Relaxed structures: GeSi7

In GeSi7, every Ge atom was replaced by C or Sn. Each began in the structure of GeSi7, and the atoms and the lattice relaxed within its symmetry.

GeSi7 (R3), relaxed in SCAN (VASP):
{"group": "R3", "cell": {"a": 9.427, "c": 5.762}, "sites": [["Ge", "3a", 0, 0, 0.7044], ["Si", "3a", 0, 0, 0.292], ["Si", "9b", 0.0351, 0.7643, 0.7689], ["Si", "9b", 0.0988, 0.4015, 0.899]]}

SnSi7 (R3), relaxed in SCAN (VASP):
{"group": "R3", "cell": {"a": 9.681, "c": 5.79}, "sites": [["Si", "3a", 0, 0, 0.2619], ["Si", "9b", 0.0425, 0.7579, 0.7783], ["Si", "9b", 0.0974, 0.4035, 0.896], ["Sn", "3a", 0, 0, 0.7153]]}

SnSi7 (R3), held on the lattice of GeSi7, relaxed in r2SCAN (VASP):
{"group": "R3", "cell": {"a": 9.448, "c": 5.78}, "sites": [["Si", "3a", 0, 0, 0.2602], ["Si", "9b", 0.0414, 0.7571, 0.7788], ["Si", "9b", 0.095, 0.4047, 0.898], ["Sn", "3a", 0, 0, 0.7096]]}
